Relaxed structures: W

Biaxial strain was applied to pure W in the (111) plane. Positive strain is tensile. The atoms and the rest of the lattice relaxed, so that the only stress is the imposed one.

W (Im-3m), -2% biaxial strain in the (111) plane, relaxed in PBEsol (our DFT code):
{"group": "R-3m", "cell": {"a": 4.372, "c": 2.784}, "sites": [["W", "3a", 0, 0, 0]]}

W (Im-3m), -2% biaxial strain in the (111) plane, relaxed in LDA (VASP):
{"group": "R-3m", "cell": {"a": 4.356, "c": 2.775}, "sites": [["W", "3a", 0, 0, 0]]}

W (Im-3m), -2% biaxial strain in the (111) plane, relaxed in r2SCAN (our DFT code):
{"group": "R-3m", "cell": {"a": 4.391, "c": 2.798}, "sites": [["W", "3a", 0, 0, 0]]}

W (Im-3m), -1% biaxial strain in the (111) plane, relaxed in PBEsol (our DFT code):
{"group": "R-3m", "cell": {"a": 4.416, "c": 2.757}, "sites": [["W", "3a", 0, 0, 0]]}

W (Im-3m), -1% biaxial strain in the (111) plane, relaxed in LDA (VASP):
{"group": "R-3m", "cell": {"a": 4.4, "c": 2.748}, "sites": [["W", "3a", 0, 0, 0]]}

W (Im-3m), -1% biaxial strain in the (111) plane, relaxed in r2SCAN (our DFT code):
{"group": "R-3m", "cell": {"a": 4.436, "c": 2.77}, "sites": [["W", "3a", 0, 0, 0]]}

W (Im-3m), +1% biaxial strain in the (111) plane, relaxed in PBEsol (our DFT code):
{"group": "R-3m", "cell": {"a": 4.506, "c": 2.709}, "sites": [["W", "3a", 0, 0, 0]]}

W (Im-3m), +1% biaxial strain in the (111) plane, relaxed in LDA (VASP):
{"group": "R-3m", "cell": {"a": 4.489, "c": 2.697}, "sites": [["W", "3a", 0, 0, 0]]}

W (Im-3m), +1% biaxial strain in the (111) plane, relaxed in r2SCAN (our DFT code):
{"group": "R-3m", "cell": {"a": 4.526, "c": 2.721}, "sites": [["W", "3a", 0, 0, 0]]}

W (Im-3m), +2% biaxial strain in the (111) plane, relaxed in PBEsol (our DFT code):
{"group": "R-3m", "cell": {"a": 4.55, "c": 2.688}, "sites": [["W", "3a", 0, 0, 0]]}

W (Im-3m), +2% biaxial strain in the (111) plane, relaxed in LDA (VASP):
{"group": "R-3m", "cell": {"a": 4.534, "c": 2.676}, "sites": [["W", "3a", 0, 0, 0]]}

W (Im-3m), +2% biaxial strain in the (111) plane, relaxed in r2SCAN (our DFT code):
{"group": "R-3m", "cell": {"a": 4.571, "c": 2.701}, "sites": [["W", "3a", 0, 0, 0]]}

W (Im-3m), +2% biaxial strain in the (111) plane, other dimensions held, relaxed in PBEsol (our DFT code):
{"group": "R-3m", "cell": {"a": 4.55, "c": 2.732}, "sites": [["W", "3a", 0, 0, 0]]}

W (Im-3m), +2% biaxial strain in the (111) plane, other dimensions held, relaxed in LDA (VASP):
{"group": "R-3m", "cell": {"a": 4.534, "c": 2.722}, "sites": [["W", "3a", 0, 0, 0]]}

W (Im-3m), +2% biaxial strain in the (111) plane, other dimensions held, relaxed in r2SCAN (our DFT code):
{"group": "R-3m", "cell": {"a": 4.571, "c": 2.744}, "sites": [["W", "3a", 0, 0, 0]]}
